Relaxed structures: Na

Films of Na with (001) faces were cut to different thicknesses. Each has the bulk's composition, and bare surfaces. The in-plane lattice was held at the bulk's, and all atoms relaxed.

The (001) surface of Na (Pm-3n), 4.1 Å film, relaxed in PBE (GPAW) (doubtful):
5
Lattice="6.6906 0 0 0 6.6906 0 0 0 16.3192" pbc="T T F"
Na 0 3.345 6.535
Na 0 0 8.16
Na 3.345 1.692 8.16
Na 3.345 4.999 8.16
Na 0 3.345 9.784

The (001) surface of Na (Pm-3n), 7.5 Å film, relaxed in PBE (GPAW) (doubtful):
9
Lattice="6.6906 0 0 0 6.6906 0 0 0 19.6383" pbc="T T F"
Na 0 3.345 6.507
Na 0 0 8.044
Na 3.345 1.687 8.277
Na 3.345 5.004 8.277
Na 0 3.345 9.819
Na 1.659 0 11.361
Na 5.032 0 11.361
Na 3.345 3.345 11.594
Na 0 3.345 13.131

The (001) surface of Na (Pm-3n), 10.8 Å film, relaxed in PBE (GPAW) (doubtful):
13
Lattice="6.6906 0 0 0 6.6906 0 0 0 22.9575" pbc="T T F"
Na 0 3.345 6.43
Na 0 0 8.044
Na 3.345 1.687 8.177
Na 3.345 5.004 8.177
Na 0 3.345 9.764
Na 1.671 0 11.479
Na 5.02 0 11.479
Na 3.345 3.345 11.479
Na 0 3.345 13.194
Na 3.345 1.687 14.78
Na 3.345 5.004 14.78
Na 0 0 14.914
Na 0 3.345 16.527

The (001) surface of Na (Pm-3n), 14.1 Å film, relaxed in PBE (GPAW) (doubtful):
17
Lattice="6.6906 0 0 0 6.6906 0 0 0 26.2766" pbc="T T F"
Na 0 3.345 6.37
Na 0 0 8.023
Na 3.345 1.692 8.203
Na 3.345 4.999 8.203
Na 0 3.345 9.711
Na 1.668 0 11.385
Na 5.022 0 11.385
Na 3.345 3.345 11.505
Na 0 3.345 13.138
Na 0 0 14.772
Na 3.345 1.677 14.892
Na 3.345 5.014 14.892
Na 0 3.345 16.566
Na 1.654 0 18.074
Na 5.037 0 18.074
Na 3.345 3.345 18.254
Na 0 3.345 19.907
